Relaxed structures: GeI2

In a sheet of GeI2, a fraction x of the I atoms was replaced by Br. Every composition used one cell of 12 atoms with 8 of these sites, and the atoms and the in-plane lattice relaxed.

A sheet of GeI2, relaxed in PBEsol (GPAW):
12
Lattice="8.3922 0 0 -4.1961 7.2678 0 0 0 16.5239" pbc="T T F"
I 2.098 1.211 6.529
I 6.294 1.211 6.529
I 0 4.845 6.529
I 4.196 4.845 6.529
Ge 0 0 8.262
Ge 4.196 0 8.262
Ge -2.098 3.634 8.262
Ge 2.098 3.634 8.262
I 0 2.423 9.994
I 4.196 2.423 9.994
I -2.098 6.057 9.994
I 2.098 6.057 9.994

A sheet of Ge4I5Br3, relaxed in PBEsol (GPAW):
12
Lattice="8.2134 0.0103 0 -4.0978 7.1181 0 0 0 16.4248" pbc="T T F"
I 6.147 1.207 6.403
I -0.012 4.756 6.403
Br 2.071 1.181 6.697
Br 4.119 4.75 6.661
Ge 4.101 0.008 8.175
Ge 2.081 3.577 8.193
Ge 6.146 3.58 8.196
Ge 4.116 7.102 8.193
Br 2.072 5.932 9.694
I -0.004 2.378 9.95
I 4.116 2.384 9.992
I -2.047 5.925 9.992

A sheet of GeIBr, relaxed in PBEsol (GPAW):
12
Lattice="8.1833 0 0 -4.0917 7.0413 0 0 0 16.3896" pbc="T T F"
I 0 4.677 6.379
I 4.092 4.677 6.379
Br 2.046 1.178 6.674
Br 6.137 1.178 6.674
Ge 0 0 8.195
Ge 4.092 0 8.195
Ge -2.046 3.521 8.195
Ge 2.046 3.521 8.195
Br -2.046 5.863 9.715
Br 2.046 5.863 9.715
I 0 2.364 10.011
I 4.092 2.364 10.011

A sheet of Ge2IBr3, relaxed in PBEsol (GPAW):
12
Lattice="8.0453 0 0 -4.0226 6.9674 0 0 0 16.3194" pbc="T T F"
I 6.034 1.161 6.303
Br 2.011 1.151 6.598
Br -0.009 4.65 6.598
Br 4.031 4.65 6.598
Ge 0 0 8.16
Ge 4.023 0 8.16
Ge -2.011 3.484 8.16
Ge 2.011 3.484 8.16
Br -0.009 2.317 9.721
Br 4.031 2.317 9.721
Br 2.011 5.816 9.721
I -2.011 5.806 10.016

A sheet of GeBr2, relaxed in PBEsol (GPAW):
12
Lattice="7.9398 0 0 -3.9699 6.876 0 0 0 16.2491" pbc="T T F"
Br 1.985 1.146 6.524
Br 5.955 1.146 6.524
Br 0 4.584 6.524
Br 3.97 4.584 6.524
Ge 0 0 8.125
Ge 3.97 0 8.125
Ge -1.985 3.438 8.125
Ge 1.985 3.438 8.125
Br 0 2.292 9.725
Br 3.97 2.292 9.725
Br -1.985 5.73 9.725
Br 1.985 5.73 9.725
